Relaxed structures: Ti4WC5

A uniaxial stress strained Ti4WC5 along [0001]. Positive strain is tensile. Indices refer to the conventional cell of the ordered crystal (R-3m). On the cubic axes of the simpler crystal in which Ti and W aren't told apart, [0001] is of the type <111>. The atoms and the rest of the lattice relaxed, so that the only stress is the imposed one.

Ti4WC5 (R-3m), -1% uniaxial strain along [0001], relaxed in PBEsol (Quantum ESPRESSO):
{"group": "R-3m", "cell": {"a": 3.044, "c": 37.003}, "sites": [["C", "3a", 0, 0, 0], ["C", "6c", 0, 0, 0.2003], ["C", "6c", 0, 0, 0.3999], ["Ti", "6c", 0, 0, 0.0993], ["Ti", "6c", 0, 0, 0.3003], ["W", "3b", 0, 0, 0.5]]}

Ti4WC5 (R-3m), +1% uniaxial strain along [0001], relaxed in PBEsol (Quantum ESPRESSO):
{"group": "R-3m", "cell": {"a": 3.03, "c": 37.751}, "sites": [["C", "3a", 0, 0, 0], ["C", "6c", 0, 0, 0.2002], ["C", "6c", 0, 0, 0.4], ["Ti", "6c", 0, 0, 0.0992], ["Ti", "6c", 0, 0, 0.3003], ["W", "3b", 0, 0, 0.5]]}

Ti4WC5 (R-3m), +2% uniaxial strain along [0001], relaxed in PBEsol (Quantum ESPRESSO):
{"group": "R-3m", "cell": {"a": 3.023, "c": 38.125}, "sites": [["C", "3a", 0, 0, 0], ["C", "6c", 0, 0, 0.2002], ["C", "6c", 0, 0, 0.4], ["Ti", "6c", 0, 0, 0.0992], ["Ti", "6c", 0, 0, 0.3003], ["W", "3b", 0, 0, 0.5]]}

Ti4WC5 (R-3m), +2% uniaxial strain along [0001], other dimensions held, relaxed in PBEsol (Quantum ESPRESSO):
{"group": "R-3m", "cell": {"a": 3.037, "c": 38.125}, "sites": [["C", "3a", 0, 0, 0], ["C", "6c", 0, 0, 0.2001], ["C", "6c", 0, 0, 0.4], ["Ti", "6c", 0, 0, 0.0993], ["Ti", "6c", 0, 0, 0.3003], ["W", "3b", 0, 0, 0.5]]}
